Relaxed structures: SnSi11

The amount of Ga in SnSi11 was varied, by putting it in place of one Si atom (site 1 of 11) in cells of 24 and 12 atoms. In each cell the atoms and the lattice relaxed.

SnSi11 (Cm), relaxed in r2SCAN (VASP):
{"group": "Cm", "cell": {"a": 20.331, "b": 3.909, "c": 6.78, "beta": 109.43}, "sites": [["Si", "2a", 0.0832, 0, 0.4178], ["Si", "2a", 0.0919, 0.5, 0.9243], ["Si", "2a", 0.1268, 0, 0.1303], ["Si", "2a", 0.1271, 0.5, 0.624], ["Si", "2a", 0.2488, 0, 0.2511], ["Si", "2a", 0.2513, 0.5, 0.7492], ["Si", "2a", 0.2897, 0.5, 0.453], ["Si", "2a", 0.2898, 0, 0.96], ["Si", "2a", 0.4111, 0.5, 0.5585], ["Si", "2a", 0.4134, 0, 0.0979], ["Si", "2a", 0.4579, 0.5, 0.2911], ["Sn", "2a", 0.4589, 0, 0.7927]]}

SnSi11 (Cm), relaxed in optB88-vdW (CP2K):
{"group": "Cm", "cell": {"a": 20.443, "b": 3.932, "c": 6.818, "beta": 109.43}, "sites": [["Si", "2a", 0.0832, 0, 0.4178], ["Si", "2a", 0.0922, 0.5, 0.9246], ["Si", "2a", 0.127, 0, 0.1306], ["Si", "2a", 0.1273, 0.5, 0.6241], ["Si", "2a", 0.2488, 0, 0.2513], ["Si", "2a", 0.2514, 0.5, 0.7492], ["Si", "2a", 0.2897, 0.5, 0.4526], ["Si", "2a", 0.2898, 0, 0.9603], ["Si", "2a", 0.411, 0.5, 0.5581], ["Si", "2a", 0.4133, 0, 0.0982], ["Si", "2a", 0.4577, 0.5, 0.2912], ["Sn", "2a", 0.4587, 0, 0.792]]}

Ga substituting for Si (site 1 of 11) in SnSi11 (Cm), 4.55% Ga, relaxed in r2SCAN (VASP):
24
Lattice="-0.0037 7.7959 0.0021 -2.2795 -3.8952 6.4006 7.947 1.9469 6.3891" pbc="T T T"
Si 1.149 5.857 1.749
Si 1.19 1.939 1.755
Si -0.026 0.014 2.37
Si -0.003 3.881 2.382
Si 0.15 -0.001 4.685
Si 0.158 3.905 4.704
Si 3.428 1.945 4.819
Si 3.427 5.852 4.82
Sn -1.193 -1.948 5.612
Si 2.297 -0.001 5.597
Sn -1.18 1.949 5.606
Si 5.641 1.961 5.621
Si 2.317 3.898 5.597
Si 5.641 5.831 5.624
Si 2.22 0.006 7.975
Si 5.668 1.96 7.997
Si 2.26 3.898 7.987
Si 5.681 5.836 8.004
Ga 4.508 -0.003 8.738
Si 4.526 3.898 8.748
Si 1.165 -1.946 8.83
Si 1.139 1.949 8.828
Si 4.36 0.003 11.132
Si 4.362 3.9 11.127

Ga substituting for Si (site 1 of 11) in SnSi11 (Cm), 4.55% Ga, relaxed in PBEsol (VASP):
24
Lattice="-0.0054 7.7808 0.0033 -2.2731 -3.8862 6.3914 7.9344 1.9423 6.3834" pbc="T T T"
Si 1.192 1.935 1.758
Si 1.147 5.846 1.752
Si -0.032 0.014 2.36
Si -0.005 3.872 2.376
Si 0.15 -0.001 4.674
Si 0.158 3.9 4.697
Si 3.426 1.941 4.816
Si 3.425 5.841 4.818
Sn -1.194 -1.943 5.609
Si 2.294 -0.002 5.59
Sn -1.179 1.945 5.602
Si 5.637 1.958 5.619
Si 2.316 3.891 5.593
Si 5.636 5.818 5.625
Si 2.217 0.008 7.963
Si 5.654 1.953 7.989
Si 2.258 3.891 7.978
Si 5.671 5.829 7.998
Ga 4.497 -0.004 8.725
Si 4.521 3.891 8.736
Si 1.171 -1.942 8.823
Si 1.141 1.947 8.821
Si 4.354 0.004 11.109
Si 4.354 3.894 11.112

Ga substituting for Si (site 1 of 11) in SnSi11 (Cm), 4.55% Ga, relaxed in optB88-vdW (CP2K):
24
Lattice="-0.0029 7.8362 -0.0032 -2.2916 -3.9199 6.4435 8.0155 1.9535 6.4379" pbc="T T T"
Si 1.209 1.946 1.773
Si 1.163 5.889 1.761
Si -0.025 0.016 2.383
Si 0.006 3.9 2.396
Si 0.166 -0.006 4.707
Si 0.175 3.921 4.729
Si 3.465 1.953 4.855
Si 3.462 5.88 4.852
Si 2.317 -0.003 5.629
Sn -1.184 1.955 5.639
Si 2.343 3.916 5.63
Sn -1.197 -1.959 5.652
Si 5.682 1.967 5.666
Si 5.683 5.86 5.665
Si 2.235 0.001 8.022
Si 2.286 3.914 8.036
Si 5.726 1.965 8.055
Si 5.743 5.855 8.061
Ga 4.533 -0.011 8.805
Si 4.565 3.911 8.806
Si 1.18 -1.961 8.894
Si 1.153 1.956 8.887
Si 4.404 -0.007 11.223
Si 4.405 3.913 11.201

Ga substituting for Si (site 1 of 11) in SnSi11 (Cm), 9.09% Ga, relaxed in r2SCAN (VASP):
12
Lattice="0 -3.8521 0 2.3253 0 -6.4535 8.0181 -1.926 6.4111" pbc="T T T"
Si 3.531 -1.926 -4.695
Si 2.324 -3.852 -4.076
Si 2.481 -3.852 -1.752
Si 5.781 -1.926 -1.611
Si 4.628 -3.852 -0.821
Sn 1.095 -1.926 -0.792
Si 8.004 -1.926 -0.797
Si 4.542 -3.852 1.564
Si 8.103 -1.926 1.563
Ga 6.822 -3.852 2.36
Si 3.458 -1.926 2.44
Si 6.701 -3.852 4.77

Ga substituting for Si (site 1 of 11) in SnSi11 (Cm), 9.09% Ga, relaxed in PBEsol (VASP):
12
Lattice="0 -3.8401 0 2.3225 0 -6.4444 8.0106 -1.92 6.4029" pbc="T T T"
Si 3.53 -1.92 -4.682
Si 2.314 -3.84 -4.075
Si 2.48 -3.84 -1.752
Si 5.78 -1.92 -1.607
Si 4.624 -3.84 -0.819
Sn 1.088 -1.92 -0.786
Si 8 -1.92 -0.79
Si 4.54 -3.84 1.562
Si 8.088 -1.92 1.566
Ga 6.816 -3.84 2.349
Si 3.459 -1.92 2.442
Si 6.694 -3.84 4.753

Ga substituting for Si (site 1 of 11) in SnSi11 (Cm), 9.09% Ga, relaxed in optB88-vdW (CP2K):
12
Lattice="0 -3.8773 0 2.3448 0 -6.5019 8.0811 -1.9386 6.4577" pbc="T T T"
Si 3.564 -1.939 -4.726
Si 2.353 -3.877 -4.104
Si 2.506 -3.877 -1.77
Si 5.826 -1.939 -1.619
Si 4.662 -3.877 -0.829
Sn 1.102 -1.939 -0.796
Si 8.063 -1.939 -0.804
Si 4.567 -3.877 1.573
Si 8.184 -1.939 1.569
Ga 6.873 -3.877 2.369
Si 3.482 -1.939 2.463
Si 6.747 -3.877 4.806
